Relaxed structures: Mg5ZnGa4

Films of Mg5ZnGa4 with (110) faces were cut to different thicknesses. Each has the bulk's composition, and bare surfaces. The in-plane lattice was held at the bulk's, and all atoms relaxed.

The (110) surface of Mg5ZnGa4 (P4/mmm), 4.7 Å film, relaxed in r2SCAN:
20
Lattice="16.9881 0 0 0 4.6503 0 0 0 15.3257" pbc="T T F"
Ga 1.579 0 6.358
Ga 15.409 0 6.358
Mg 0 2.325 6.371
Mg 3.232 2.325 6.426
Mg 6.645 2.325 6.448
Mg 10.343 2.325 6.448
Mg 13.756 2.325 6.426
Ga 4.922 0 6.465
Ga 12.066 0 6.465
Zn 8.494 0 6.807
Zn 8.494 2.325 8.519
Mg 3.232 0 8.9
Mg 6.645 0 8.878
Mg 10.343 0 8.878
Mg 13.756 0 8.9
Ga 4.922 2.325 8.861
Ga 12.066 2.325 8.861
Mg 0 0 8.955
Ga 1.579 2.325 8.968
Ga 15.409 2.325 8.968

The (110) surface of Mg5ZnGa4 (P4/mmm), 4.7 Å film, relaxed in PBEsol:
20
Lattice="16.987 0 0 0 4.6517 0 0 0 15.3257" pbc="T T F"
Mg 0 2.326 6.316
Ga 1.585 0 6.422
Ga 15.402 0 6.422
Mg 3.271 2.326 6.404
Mg 6.73 2.326 6.42
Mg 10.257 2.326 6.42
Mg 13.716 2.326 6.404
Ga 4.983 0 6.508
Ga 12.004 0 6.508
Zn 8.494 0 6.709
Zn 8.494 2.326 8.616
Ga 4.983 2.326 8.818
Ga 12.004 2.326 8.818
Mg 3.271 0 8.922
Mg 6.73 0 8.906
Mg 10.257 0 8.906
Mg 13.716 0 8.922
Ga 1.585 2.326 8.903
Ga 15.402 2.326 8.903
Mg 0 0 9.01

The (110) surface of Mg5ZnGa4 (P4/mmm), 7.0 Å film, relaxed in r2SCAN:
30
Lattice="16.9881 0 0 0 4.6503 0 0 0 17.6515" pbc="T T F"
Ga 5.122 0 6.323
Ga 11.866 0 6.323
Ga 1.716 0 6.38
Ga 15.272 0 6.38
Mg 0 2.325 6.444
Mg 3.425 2.325 6.418
Mg 6.778 2.325 6.437
Mg 10.21 2.325 6.437
Mg 13.563 2.325 6.418
Zn 8.494 0 6.664
Mg 0 0 8.826
Mg 3.44 0 8.826
Mg 6.731 0 8.826
Mg 10.258 0 8.826
Mg 13.549 0 8.826
Ga 1.725 2.325 8.826
Ga 5.137 2.325 8.826
Zn 8.494 2.325 8.826
Ga 11.851 2.325 8.826
Ga 15.263 2.325 8.826
Zn 8.494 0 10.987
Mg 0 2.325 11.207
Mg 3.425 2.325 11.234
Mg 6.778 2.325 11.215
Mg 10.21 2.325 11.215
Mg 13.563 2.325 11.234
Ga 1.716 0 11.272
Ga 5.122 0 11.328
Ga 11.866 0 11.328
Ga 15.272 0 11.272

The (110) surface of Mg5ZnGa4 (P4/mmm), 7.0 Å film, relaxed in PBEsol:
30
Lattice="16.987 0 0 0 4.6517 0 0 0 17.6515" pbc="T T F"
Ga 1.705 0 6.415
Ga 5.148 0 6.367
Ga 11.839 0 6.367
Ga 15.282 0 6.415
Mg 0 2.326 6.438
Mg 3.436 2.326 6.424
Mg 6.807 2.326 6.416
Mg 10.18 2.326 6.416
Mg 13.551 2.326 6.424
Zn 8.494 0 6.617
Mg 0 0 8.826
Mg 3.457 0 8.826
Mg 6.779 0 8.826
Mg 10.208 0 8.826
Mg 13.53 0 8.826
Ga 1.723 2.326 8.826
Ga 5.168 2.326 8.826
Zn 8.494 2.326 8.826
Ga 11.819 2.326 8.826
Ga 15.264 2.326 8.826
Zn 8.494 0 11.035
Ga 1.705 0 11.236
Ga 15.282 0 11.236
Mg 0 2.326 11.213
Mg 3.436 2.326 11.228
Mg 6.807 2.326 11.235
Mg 10.18 2.326 11.235
Mg 13.551 2.326 11.228
Ga 5.148 0 11.284
Ga 11.839 0 11.284

The (110) surface of Mg5ZnGa4 (P4/mmm), 9.3 Å film, relaxed in r2SCAN:
40
Lattice="16.9881 0 0 0 4.6503 0 0 0 19.9772" pbc="T T F"
Mg 0 2.325 6.337
Mg 3.44 2.325 6.339
Mg 13.548 2.325 6.339
Mg 6.834 2.325 6.363
Mg 10.154 2.325 6.363
Ga 1.712 0 6.466
Ga 5.163 0 6.461
Ga 11.826 0 6.461
Ga 15.277 0 6.466
Zn 8.494 0 6.663
Ga 1.709 2.325 8.71
Ga 5.13 2.325 8.711
Zn 8.494 2.325 8.676
Ga 11.858 2.325 8.711
Ga 15.279 2.325 8.71
Mg 0 0 8.859
Mg 3.421 0 8.853
Mg 6.829 0 8.907
Mg 10.159 0 8.907
Mg 13.567 0 8.853
Mg 0 2.325 11.118
Mg 3.421 2.325 11.124
Mg 6.829 2.325 11.07
Mg 10.159 2.325 11.07
Mg 13.567 2.325 11.124
Ga 1.709 0 11.267
Ga 5.13 0 11.266
Zn 8.494 0 11.301
Ga 11.858 0 11.266
Ga 15.279 0 11.267
Zn 8.494 2.325 13.314
Ga 1.712 2.325 13.512
Ga 5.163 2.325 13.516
Ga 11.826 2.325 13.516
Ga 15.277 2.325 13.512
Mg 0 0 13.64
Mg 3.44 0 13.638
Mg 6.834 0 13.614
Mg 10.154 0 13.614
Mg 13.548 0 13.638

The (110) surface of Mg5ZnGa4 (P4/mmm), 9.3 Å film, relaxed in PBEsol:
40
Lattice="16.987 0 0 0 4.6517 0 0 0 19.9772" pbc="T T F"
Mg 0 2.326 6.326
Mg 3.446 2.326 6.317
Mg 6.852 2.326 6.334
Mg 10.135 2.326 6.334
Mg 13.541 2.326 6.317
Ga 1.711 0 6.522
Ga 5.165 0 6.5
Ga 11.822 0 6.5
Ga 15.276 0 6.522
Zn 8.494 0 6.659
Ga 1.713 2.326 8.701
Ga 5.143 2.326 8.688
Zn 8.494 2.326 8.664
Ga 11.844 2.326 8.688
Ga 15.274 2.326 8.701
Mg 0 0 8.883
Mg 3.435 0 8.877
Mg 6.844 0 8.918
Mg 10.143 0 8.918
Mg 13.552 0 8.877
Mg 0 2.326 11.094
Mg 3.435 2.326 11.1
Mg 6.844 2.326 11.06
Mg 10.143 2.326 11.06
Mg 13.552 2.326 11.1
Ga 1.713 0 11.276
Ga 5.143 0 11.289
Zn 8.494 0 11.313
Ga 11.844 0 11.289
Ga 15.274 0 11.276
Zn 8.494 2.326 13.319
Ga 1.711 2.326 13.455
Ga 5.165 2.326 13.477
Ga 11.822 2.326 13.477
Ga 15.276 2.326 13.455
Mg 6.852 0 13.644
Mg 10.135 0 13.644
Mg 0 0 13.652
Mg 3.446 0 13.66
Mg 13.541 0 13.66
